Relaxed structures: GaSe

In GaSe, every Se atom was replaced by S or Te. Each began in the structure of GaSe, and the atoms and the lattice relaxed within its symmetry.

GaSe (P63/mmc), relaxed in LDA (SIESTA):
{"group": "P6_3/mmc", "cell": {"a": 3.749, "c": 15.769}, "sites": [["Ga", "4f", "1/3", "2/3", 0.1734], ["Se", "4f", "1/3", "2/3", 0.5987]]}

GaS (P63/mmc), relaxed in PBEsol+D3(BJ) (GPAW):
{"group": "P6_3/mmc", "cell": {"a": 3.556, "c": 15.079}, "sites": [["Ga", "4f", "1/3", "2/3", 0.1694], ["S", "4f", "1/3", "2/3", 0.596]]}

GaTe (P63/mmc), relaxed in PBEsol+D3(BJ) (GPAW):
{"group": "P6_3/mmc", "cell": {"a": 4.005, "c": 16.167}, "sites": [["Ga", "4f", "1/3", "2/3", 0.1752], ["Te", "4f", "1/3", "2/3", 0.5958]]}

GaTe (P63/mmc), relaxed in LDA (SIESTA):
{"group": "P6_3/mmc", "cell": {"a": 4.053, "c": 16.55}, "sites": [["Ga", "4f", "1/3", "2/3", 0.1771], ["Te", "4f", "1/3", "2/3", 0.6003]]}

GaS (P63/mmc), held on the lattice of GaSe, relaxed in r2SCAN+D3(BJ) (VASP):
{"group": "P6_3/mmc", "cell": {"a": 3.753, "c": 16.058}, "sites": [["Ga", "4f", "1/3", "2/3", 0.1737], ["S", "4f", "1/3", "2/3", 0.6117]]}

GaS (P63/mmc), held on the lattice of GaSe, relaxed in PBE+D3(BJ) (VASP):
{"group": "P6_3/mmc", "cell": {"a": 3.77, "c": 15.939}, "sites": [["Ga", "4f", "1/3", "2/3", 0.1726], ["S", "4f", "1/3", "2/3", 0.609]]}

GaS (P63/mmc), held on the lattice of GaSe, relaxed in PBEsol+D3(BJ) (GPAW):
{"group": "P6_3/mmc", "cell": {"a": 3.718, "c": 15.534}, "sites": [["Ga", "4f", "1/3", "2/3", 0.1711], ["S", "4f", "1/3", "2/3", 0.6045]]}

GaS (P63/mmc), held on the lattice of GaSe, relaxed in LDA (SIESTA):
{"group": "P6_3/mmc", "cell": {"a": 3.749, "c": 15.769}, "sites": [["Ga", "4f", "1/3", "2/3", 0.1727], ["S", "4f", "1/3", "2/3", 0.6086]]}
